Relaxed structures: CoNi

The outermost plane of Co on both faces of a (001) film of CoNi was replaced by Mn, Fe or Ir. The film has 8 atoms in its cell. They relaxed, at the in-plane lattice that an earlier step gave it.

A (001) film of CoNi, about 8 Å thick ({10-11} on the underlying hexagonal axes), spin-polarized, relaxed in PBEsol (VASP):
8
Lattice="2.4419 0 0 -1.2209 4.5046 0 0 0 18.9616" pbc="T T F"
Ni 0 2.975 6.556
Co 0 0.56 6.828
Co 1.221 1.948 8.373
Ni 0 4.038 8.686
Ni 0 0.957 10.276
Co 1.221 3.047 10.589
Co 0 4.436 12.134
Ni 0 2.02 12.405

A (001) film of CoNi, about 8 Å thick ({10-11} on the underlying hexagonal axes), with Mn for the outermost Co, spin-polarized, relaxed in PBEsol (VASP):
8
Lattice="2.4419 0 0 -1.2209 4.5046 0 0 0 18.8513" pbc="T T F"
Ni 0 2.915 6.464
Mn 0 0.501 6.636
Co 1.221 1.947 8.319
Ni 0 4.037 8.645
Ni 0 0.959 10.207
Co 1.221 3.048 10.532
Mn 0 4.495 12.215
Ni 0 2.08 12.387

A (001) film of CoNi, about 8 Å thick ({10-11} on the underlying hexagonal axes), with Fe for the outermost Co, spin-polarized, relaxed in PBEsol (VASP):
8
Lattice="2.4419 0 0 -1.2209 4.5046 0 0 0 18.8513" pbc="T T F"
Ni 0 2.955 6.479
Fe 0 0.541 6.718
Co 1.221 1.95 8.307
Ni 0 4.033 8.643
Ni 0 0.962 10.209
Co 1.221 3.045 10.544
Fe 0 4.455 12.133
Ni 0 2.041 12.372

A (001) film of CoNi, about 8 Å thick ({10-11} on the underlying hexagonal axes), with Ir for the outermost Co, spin-polarized, relaxed in PBEsol (VASP):
8
Lattice="2.4419 0 0 -1.2209 4.5046 0 0 0 18.8513" pbc="T T F"
Ni 0 2.897 6.386
Ir 0 0.506 6.598
Co 1.221 1.939 8.325
Ni 0 4.011 8.63
Ni 0 0.985 10.221
Co 1.221 3.056 10.526
Ir 0 4.489 12.253
Ni 0 2.099 12.465
